Relaxed structures: Hg2P3Cl

Films of Hg2P3Cl with (001) faces were cut to different thicknesses. Each has the bulk's composition, and bare surfaces. Indices refer to the conventional cell of the ordered crystal (C2/c). The in-plane lattice was held at the bulk's, and all atoms relaxed.

Hg2P3Cl (C2/c), relaxed in PBEsol (Quantum ESPRESSO):
{"group": "C2/c", "cell": {"a": 7.844, "b": 8.807, "c": 7.584, "beta": 98.59}, "sites": [["Cl", "4e", 0, 0.3703, 0.75], ["Hg", "8f", 0.2263, 0.3644, 0.1687], ["P", "4e", 0, 0.1962, 0.25], ["P", "8f", 0.1189, 0.0576, 0.4774]]}

The (001) surface of Hg2P3Cl (C2/c), 3.7 Å film, relaxed in PBEsol (Quantum ESPRESSO):
6
Lattice="5.8971 0.0013 0 -0.6805 5.8577 0 0 0 16.4054" pbc="T T F"
P 0.336 0.188 7.056
Hg 0.91 2.457 7.518
Cl 3.657 2.381 8.203
P 0.986 4.759 8.203
Hg 3.265 5.102 8.888
P 0.235 0.075 9.349

The (001) surface of Hg2P3Cl (C2/c), 7.5 Å film, relaxed in PBEsol (Quantum ESPRESSO):
12
Lattice="5.8971 0.0013 0 -0.6805 5.8577 0 0 0 20.1536" pbc="T T F"
P 1.181 0.4 6.489
Hg 0.69 2.508 7.59
P 0.785 4.948 8.116
Cl 3.735 2.335 8.292
Hg 3.107 5.125 9.034
P -0.476 5.234 9.928
P 0.562 1.484 10.226
Hg 2.876 1.595 11.119
Cl 2.247 4.384 11.861
P 5.198 1.771 12.038
Hg 5.293 4.212 12.564
P 5.482 0.462 13.665

The (001) surface of Hg2P3Cl (C2/c), 11.2 Å film, relaxed in PBEsol (Quantum ESPRESSO):
18
Lattice="5.8971 0.0013 0 -0.6805 5.8577 0 0 0 23.9018" pbc="T T F"
P 0.124 0.05 6.769
Hg 0.426 2.345 7.673
Hg 3.167 5.422 7.923
P 0.739 4.77 8.132
Cl 3.514 2.407 8.558
P -0.544 5.174 9.915
P 0.776 1.317 10.296
Hg 2.941 1.253 11.476
P 5.305 1.686 11.951
Cl 2.446 4.231 11.951
Hg -0.436 4.083 12.426
P 5.828 0.369 13.605
P 1.845 1.234 13.986
Cl 4.381 3.381 15.344
P 2.394 0.007 15.77
Hg 1.347 3.377 15.979
Hg 4.766 0.598 16.229
P 1.114 1.162 17.133

The (001) surface of Hg2P3Cl (C2/c), 15.0 Å film, relaxed in PBEsol (Quantum ESPRESSO):
24
Lattice="5.8971 0.0013 0 -0.6805 5.8577 0 0 0 27.6499" pbc="T T F"
P 1.015 0.361 6.485
Hg 0.564 2.48 7.585
P 0.762 4.936 8.113
Cl 3.724 2.432 8.325
Hg 3.09 5.164 8.984
P -0.516 5.23 9.913
P 0.635 1.478 10.241
Hg 2.838 1.432 11.319
Cl 2.379 4.342 11.91
P 5.191 1.79 11.953
Hg 5.385 4.18 12.518
P 5.659 0.461 13.652
P 1.771 1.261 13.998
Hg 1.364 3.4 15.132
Cl 4.37 3.238 15.74
P 1.558 5.79 15.697
Hg 4.591 0.291 16.331
P 0.897 0.243 17.409
P 1.368 2.348 17.737
Hg 3.659 2.416 18.666
Cl 3.025 5.148 19.325
P 0.09 2.643 19.537
Hg 0.288 5.098 20.065
P 0.517 1.36 21.165
